Relaxed structures: GeSiO4

In GeSiO4 at 12 GPa, every Ge atom was replaced by Ti or Sn. Each began in the structure of GeSiO4, and the atoms and the lattice relaxed at 12 GPa within its symmetry.

TiSiO4 (P63), at 12 GPa, relaxed in PBE (VASP):
{"group": "P6_3", "cell": {"a": 4.774, "c": 9.085}, "sites": [["O", "2b", "1/3", "2/3", 0.26], ["O", "6c", 0.0226, 0.6817, 0.4965], ["Si", "2b", "1/3", "2/3", 0.4354], ["Ti", "2b", "1/3", "2/3", 0.065]]}

SnSiO4 (P63), at 12 GPa, relaxed in PBE (VASP):
{"group": "P6_3", "cell": {"a": 4.89, "c": 9.182}, "sites": [["O", "2b", "1/3", "2/3", 0.2635], ["O", "6c", 0.0459, 0.7088, 0.4975], ["Si", "2b", "1/3", "2/3", 0.4355], ["Sn", "2b", "1/3", "2/3", 0.0584]]}
